Crystal record: LiTeO3F (C2/m)

This crystal was derived from LiSO3F (C2/m) by replacing S by Te.

We optimised the atoms and lattice with plane-wave r2SCAN+D3(BJ) in our DFT code, keeping the symmetry. For comparison we relaxed it with the hybrid HSE06+D3(BJ) (our DFT code), rVV10 (our DFT code) and the machine-learned potential SevenNet-l3i5+D3(BJ).

Computing times, on virtual CPUs of a shared AMD EPYC server
Method | k-points | One run
r2SCAN+D3(BJ) (our DFT code) | 5×5×6 | 71 s on 1 CPU
rVV10 (our DFT code) | 5×5×6 | 44 s on 1 CPU
r2SCAN (VASP) | 5×5×6 | not given
MS-B86bl (VASP) | 5×5×6 | not given
PBEsol0 (our DFT code) | 3×3×3 | 43 s on 1 CPU
HSE06+D3(BJ) (our DFT code) | 3×3×4 | 55 s on 1 CPU
SevenNet-l3i5+D3(BJ) | n/a | under 1 s on 1 CPU
One run is the wall time to compute the 12-atom cell from scratch, at fixed geometry with those k-points, plus any analysis of its bands, orbitals and charges, which differs between methods. Semilocal runs correct the energies, forces and stresses of HSE06+D3(BJ) (our DFT code) for a coarse k-mesh, and a single run's time leaves them out.

Spin-orbit coupling is left out of the properties listed below, though the crystal holds Te. HSE06+D3(BJ) (our DFT code): In tests on layered crystals, this functional made a layer's own lattice about 1% too small, and put the layers about 3% too close. The HSE06+D3(BJ) k-mesh is coarse, which can put its gap about 0.05 eV off.

The crystal is monoclinic, C2/m (No. 12), with a = 9.667 Å, b = 7.822 Å, c = 4.472 Å, β = 91.8°. Its sites are Li 4g (0, 0.182, 0); O 4i (0.105, 0, 0.218), 8j (0.377, 0.198, 0.249); F 4i (0.704, 0, 0.280); Te 4i (0.288, 0, 0.294). Li has 4 O at 1.90 to 1.98 Å; Te has 1 F at 1.90 and 3 O at 1.78 to 1.80 Å.

Property | r2SCAN+D3(BJ) | HSE06+D3(BJ) | rVV10 | SevenNet-l3i5+D3(BJ)
Band gap (eV) | 2.93 | 4.36 | 1.85 | n/a
Formation energy (eV/atom) | −1.436 | −1.332 | −1.400 | −1.379
Volume per atom (Å³) | 14.08 | 14.05 | 14.49 | 14.23
Bulk modulus (GPa) | n/a | 21 | 22 | 33
Harmonic-mean electron mass (m_e) | 0.662 | 0.659 | 0.599 | n/a
Shear modulus (GPa) | n/a | 13 | 11 | 14
Highest TO phonon at Γ (cm⁻¹) | 893 | 921 | 819 | 846

In r2SCAN+D3(BJ) the gap is indirect; the valence edge is mainly O p; the conduction edge is mainly O p, Te s and Li s.

At 0 K, r2SCAN+D3(BJ) finds no imaginary vibration at the zone centre.